Crystal record: Cs2PdNiH6 (P-3m1)

Cs2PdNiH6 was derived from K2PdNiH6 (P-3m1) by replacing K by Cs.

We optimised the atoms and lattice with plane-wave r2SCAN in our DFT code, keeping the symmetry. For comparison we relaxed it with the hybrid HSE06 (our DFT code), PBEsol (our DFT code) and the machine-learned potential MACE-MPA-0.

Computing times, on virtual CPUs of a shared AMD EPYC server
Method | k-points | One run
r2SCAN (our DFT code) | 7×7×7 | 60 s on 1 CPU
r2SCAN (VASP) | 7×7×7 | not given
PBEsol (our DFT code) | 7×7×7 | 32 s on 1 CPU
OFR2 (VASP) | 7×7×7 | not given
TPSS (VASP) | 7×7×7 | not given
HSE06 (our DFT code) | 7×7×7 | 58 s on 6 CPUs
MACE-MPA-0 | n/a | under 1 s on 1 CPU
PBEsol+DMFT (w2dynamics) | 6×6×6 | not given
One run is the wall time to compute the 10-atom cell from scratch, at fixed geometry with those k-points, plus any analysis of its bands, orbitals and charges, which differs between methods. DMFT's k-points and times are for primitive cells, which can have fewer atoms, and one run covers its bands and all the iterations of its loop.

The properties listed below are for a state with no moment on Ni.

The crystal is trigonal, P-3m1 (No. 164), with a = 6.224 Å, c = 4.998 Å. Its sites are H 6i (0.2234, 0.1117, 0.209); Cs 2d (1/3, 2/3, 0.258); Ni 1a (0, 0, 0); Pd 1b (0, 0, 1/2).

Property | Method and value
Band gap (eV) | r2SCAN gives 0.37, HSE06 gives 0.90, PBEsol gives 0.10
Formation energy (eV/atom) | r2SCAN gives −0.253, HSE06 gives −0.243, PBEsol gives −0.262, MACE-MPA-0 gives −0.260
Volume per atom (Å³) | r2SCAN gives 16.76, HSE06 gives 17.06, PBEsol gives 16.28, MACE-MPA-0 gives 16.24
Bulk modulus (GPa) | r2SCAN gives 26, HSE06 gives 23, PBEsol gives 26, MACE-MPA-0 gives 32
Harmonic-mean electron mass (m_e) | r2SCAN gives 0.323, HSE06 gives 0.405
Harmonic-mean hole mass (m_e) | r2SCAN gives 0.40, HSE06 gives 0.47
Shear modulus (GPa) | r2SCAN gives 12, HSE06 gives 10, PBEsol gives 12, MACE-MPA-0 gives 11
Debye temperature from elasticity (K) | r2SCAN gives 213, HSE06 gives 195, PBEsol gives 216, MACE-MPA-0 gives 210
Highest TO phonon at Γ (cm⁻¹) | PBEsol gives 1511, MACE-MPA-0 gives 1352

In r2SCAN the gap is indirect. Dynamical mean-field theory (PBEsol+DMFT in w2dynamics; U = 8.5 eV and J = 0.93 eV on Ni d) describes the paramagnet at 600 K. Such results depend on U and J. The paramagnet is a semimetal, or has a gap too narrow to survive at this temperature. It has no large unscreened d moment.

At 0 K, PBEsol finds no imaginary vibration at the zone centre.